CsRbHCl (R3m)

The starting structure is a calculated one from the Alexandria database (agm005180077).

The geometry is from HSE06 (our DFT code, 420 eV cutoff) under symmetry constraints. Single-point runs followed with G0W0@PBE (VASP). Values from r2SCAN (our DFT code) follow a separate relaxation.

Computing times, on virtual CPUs of a shared AMD EPYC server
Method | k-points | One run
HSE06 (our DFT code) | 8×8×8 | 34 s on 6 CPUs
r2SCAN (our DFT code) | 8×8×8 | 51 s on 1 CPU
MS-PBEl (VASP) | 8×8×8 | not given
TPSS (Quantum ESPRESSO) | 8×8×8 | not given
LC-ωPBE (our DFT code) | 4×4×4 | 54 s on 1 CPU
G0W0@PBE (VASP) | 4×4×4 | not given
evGW0@r2SCAN (VASP) | 3×3×3 | not given
G0W0+BSE (VASP) | 6×6×6 | not given
One run is the wall time to compute the 4-atom cell from scratch, at fixed geometry with those k-points, plus any analysis of its bands, orbitals and charges, which differs between methods. Semilocal runs correct the energies, forces and stresses of LC-ωPBE (our DFT code) for a coarse k-mesh, and a single run's time leaves them out. The time of a method with +BSE in its name includes its semilocal bands and screening, but not the run whose gap it borrows.

The G0W0@PBE gap is rough, as its basis and k-mesh aren't fully converged.

data_CsRbHCl
_symmetry_space_group_name_H-M 'R3m'
_symmetry_Int_Tables_number 160
_cell_length_a 4.627
_cell_length_b 4.627
_cell_length_c 22.911
_cell_angle_alpha 90
_cell_angle_beta 90
_cell_angle_gamma 120
loop_
_atom_site_label
_atom_site_fract_x
_atom_site_fract_y
_atom_site_fract_z
H1 0 0 0.2535
Cl1 0 0 0.7624
Rb1 0 0 0.5138
Cs1 0 0 0.0001

Cs has 3 Cl at 3.46 and 3 H at 3.24 Å; Rb has 3 Cl at 3.30 and 3 H at 3.15 Å.

At 0 K, HSE06 finds no imaginary vibration at the zone centre.

Band gap (eV): HSE06 gives 4.21, G0W0@PBE gives 5.47, r2SCAN gives 3.64
Formation energy (eV/atom): HSE06 gives −1.120, r2SCAN gives −1.238
Volume per atom (Å³): HSE06 gives 35.40, r2SCAN gives 34.81
Harmonic-mean electron mass (m_e): r2SCAN gives 0.522

In HSE06 the gap is indirect. The self-consistent evGW0@r2SCAN in the program VASP gives a band gap of 6.15 eV. LC-ωPBE typically makes a semiconductor's gap 4.5 eV too wide. The hybrid LC-ωPBE in our DFT code disagrees on the band gap, giving 9.39 eV. Local-orbital LDA in the program SIESTA disagrees on the volume per atom, giving 31.17 Å³. Excitons were added by the Bethe-Salpeter equation (G0W0+BSE, in VASP), on PBEsol bands moved rigidly to the gap of G0W0@PBE. In tests, such excitons' binding energies lay up to 35% above those of published calculations. The ions are held still. In a polar crystal their screening weakens the real binding, at times severalfold if it is well under 1 eV. The equation's k-mesh and limited bands can put its refractive index 5% off, or 10% near the absorption edge. Too narrow a borrowed gap puts the excitons too low by as much, and an index too high. In G0W0+BSE, the lowest direct exciton's binding energy is 1.24 eV, the lowest bright exciton's energy is 4.52 eV and the mean refractive index at 589 nm is 1.71. The binding energy counts from the smallest direct gap, and that exciton is bright.